Relaxed structures: NaInAs

Biaxial strain was applied to NaInAs in the (001) plane. Positive strain is tensile. Indices refer to the conventional cell of the ordered crystal (P-1). The atoms and the rest of the lattice relaxed, so that the only stress is the imposed one.

NaInAs (C2/m), -1% biaxial strain in the (001) plane, relaxed in PBEsol (GPAW):
{"group": "P-1", "cell": {"a": 4.072, "b": 5.753, "c": 7.168, "alpha": 72.1, "beta": 73.55, "gamma": 69.38}, "sites": [["As", "2i", 0.3146, 0.6457, 0.2239], ["In", "2i", 0.3528, 0.2385, 0.5555], ["Na", "2i", 0.0744, 0.2176, 0.1342]]}

NaInAs (C2/m), -0.5% biaxial strain in the (001) plane, relaxed in PBEsol (GPAW):
{"group": "P-1", "cell": {"a": 4.092, "b": 5.782, "c": 7.128, "alpha": 71.87, "beta": 73.38, "gamma": 69.38}, "sites": [["As", "2i", 0.3141, 0.6469, 0.2236], ["In", "2i", 0.353, 0.2382, 0.5555], ["Na", "2i", 0.0747, 0.2171, 0.1344]]}

NaInAs (C2/m), +0.5% biaxial strain in the (001) plane, relaxed in PBEsol (GPAW):
{"group": "P-1", "cell": {"a": 4.133, "b": 5.84, "c": 7.052, "alpha": 71.41, "beta": 73.03, "gamma": 69.38}, "sites": [["As", "2i", 0.3131, 0.6492, 0.223], ["In", "2i", 0.3534, 0.2376, 0.5554], ["Na", "2i", 0.0753, 0.2159, 0.1348]]}

NaInAs (C2/m), +1% biaxial strain in the (001) plane, relaxed in PBEsol (GPAW):
{"group": "P-1", "cell": {"a": 4.154, "b": 5.869, "c": 7.015, "alpha": 71.17, "beta": 72.86, "gamma": 69.38}, "sites": [["As", "2i", 0.3127, 0.6503, 0.2228], ["In", "2i", 0.3536, 0.2374, 0.5553], ["Na", "2i", 0.0756, 0.2152, 0.135]]}

NaInAs (C2/m), +1% biaxial strain in the (001) plane, other dimensions held, relaxed in PBEsol (GPAW):
{"group": "P-1", "cell": {"a": 4.154, "b": 5.869, "c": 7.098, "alpha": 71.48, "beta": 73.06, "gamma": 69.38}, "sites": [["As", "2i", 0.3119, 0.6491, 0.2254], ["In", "2i", 0.3536, 0.2379, 0.5548], ["Na", "2i", 0.0764, 0.2156, 0.1332]]}
